Magnetic moments of Pd4Ni3Ga7 (R3)

The starting structure is that of Pd7Zn3Ga4 (R3), with the Pd on one of its sites replaced by Ni, and Zn replaced by Ga.

VASP relaxed the atoms and the lattice in PBE, with PBE PAW potentials (Ni_pv, Ga_d, Pd), a 520 eV cutoff, Gaussian smearing of 0.1 eV and 6×6×6 k-points along the computed cell's own vectors. The spins are collinear and spin–orbit coupling is left out, so no moment has an orbital part. An atom's moment is the part within a sphere round it, so the atoms' moments needn't add up to the cell's.

Computing times, on virtual CPUs of a shared server
Method | k-points | Work | Runs | Total CPU time
PBE (VASP) | 6×6×6 | 1 cell of 14 atoms, relaxed | 6 | 8.8 h
A total includes any relaxation, mostly from another method's geometry, and further runs for band edges, spin states, other properties or references, whose cells and meshes can differ.

The PBE formation energy is against the pure elements, each relaxed by the same method, and has no fitted corrections. In a test on known compounds, such values lay typically 0.05 eV per atom from measured enthalpies, and over 0.18 in one case of ten. It doesn't show whether the crystal is stable against other compounds.

The crystal is trigonal (R3). Its 14-atom cell in extended XYZ format, in Å:
14
Lattice="5.7091 3.2962 1.7531 -5.7091 3.2962 1.7531 0 -6.5923 1.7531" pbc="T T T"
Ni 3.27 -3.552 2.641
Ni 1.441 4.608 2.641
Ni -4.711 -1.056 2.641
Ga 2.381 0.274 3.507
Ga -0.954 -2.199 3.507
Ga -1.427 1.925 3.507
Ga 1.033 2.319 1.744
Ga 1.492 -2.054 1.744
Ga -2.525 -0.265 1.744
Ga 0 0 5.166
Pd -1.458 -4.618 2.58
Pd -3.27 3.572 2.58
Pd 0 0 2.544
Pd 4.728 1.046 2.58

Spin moments in μB, in the same order of atoms:
PBE: 0.00 0.00 0.00 0.00 0.00 0.00 0.00 0.00 0.00 0.00 0.00 0.00 0.00 0.00

Net spin moment of the 14-atom cell: PBE gives 0.00 μB
Formation energy: PBE gives −0.465 eV/atom
Volume: PBE gives 14.14 Å³ per atom

In PBE the state given has no atom with a moment of 0.1 μB or more, and no gap or one of under 0.1 eV. Its spins started with sizes of 1.5 μB on Ni. The crystal was first relaxed from a start with parallel spins, and two other patterns of signs were then tried at that geometry. Both ended with much the same moments as the first. An order that wasn't tried may lie lower. The relaxation kept the symmetry of the atoms and their starting spins. Any distortions of under 0.02 Å were then averaged out.